Relaxed structures: FePt3

In FePt3, one Fe atom in 8 was replaced by Sc, Zr or Rh. All runs used one cell of 32 atoms, in which the atoms and the lattice relaxed.

Sc substituting for Fe in FePt3 (Pm-3m), 1 in 8, spin-polarized, not the ground state, relaxed in r2SCAN:
{"group": "Pm-3m", "cell": {"a": 7.804}, "sites": [["Fe", "1b", 0.5, 0.5, 0.5], ["Fe", "3c", 0, 0.5, 0.5], ["Fe", "3d", 0, 0, 0.5], ["Pt", "12i", 0, 0.2534, 0.2534], ["Pt", "12j", 0.2506, 0.2506, 0.5], ["Sc", "1a", 0, 0, 0]]}

Sc substituting for Fe in FePt3 (Pm-3m), 1 in 8, spin-polarized, not the ground state, relaxed in PBEsol:
{"group": "Pm-3m", "cell": {"a": 7.742}, "sites": [["Fe", "1b", 0.5, 0.5, 0.5], ["Fe", "3c", 0, 0.5, 0.5], ["Fe", "3d", 0, 0, 0.5], ["Pt", "12i", 0, 0.2533, 0.2533], ["Pt", "12j", 0.2507, 0.2507, 0.5], ["Sc", "1a", 0, 0, 0]]}

Zr substituting for Fe in FePt3 (Pm-3m), 1 in 8, spin-polarized, not the ground state, relaxed in r2SCAN:
{"group": "Pm-3m", "cell": {"a": 7.817}, "sites": [["Fe", "1b", 0.5, 0.5, 0.5], ["Fe", "3c", 0, 0.5, 0.5], ["Fe", "3d", 0, 0, 0.5], ["Pt", "12i", 0, 0.2538, 0.2538], ["Pt", "12j", 0.2509, 0.2509, 0.5], ["Zr", "1a", 0, 0, 0]]}

Zr substituting for Fe in FePt3 (Pm-3m), 1 in 8, spin-polarized, not the ground state, relaxed in PBEsol:
{"group": "Pm-3m", "cell": {"a": 7.757}, "sites": [["Fe", "1b", 0.5, 0.5, 0.5], ["Fe", "3c", 0, 0.5, 0.5], ["Fe", "3d", 0, 0, 0.5], ["Pt", "12i", 0, 0.2538, 0.2538], ["Pt", "12j", 0.251, 0.251, 0.5], ["Zr", "1a", 0, 0, 0]]}

Rh substituting for Fe in FePt3 (Pm-3m), 1 in 8, spin-polarized, not the ground state, relaxed in r2SCAN (doubtful):
{"group": "Pm-3m", "cell": {"a": 7.781}, "sites": [["Fe", "1b", 0.5, 0.5, 0.5], ["Fe", "3c", 0, 0.5, 0.5], ["Fe", "3d", 0, 0, 0.5], ["Pt", "12i", 0, 0.2524, 0.2524], ["Pt", "12j", 0.2509, 0.2509, 0.5], ["Rh", "1a", 0, 0, 0]]}

Rh substituting for Fe in FePt3 (Pm-3m), 1 in 8, spin-polarized, not the ground state, relaxed in PBEsol:
{"group": "Pm-3m", "cell": {"a": 7.721}, "sites": [["Fe", "1b", 0.5, 0.5, 0.5], ["Fe", "3c", 0, 0.5, 0.5], ["Fe", "3d", 0, 0, 0.5], ["Pt", "12i", 0, 0.2522, 0.2522], ["Pt", "12j", 0.2507, 0.2507, 0.5], ["Rh", "1a", 0, 0, 0]]}
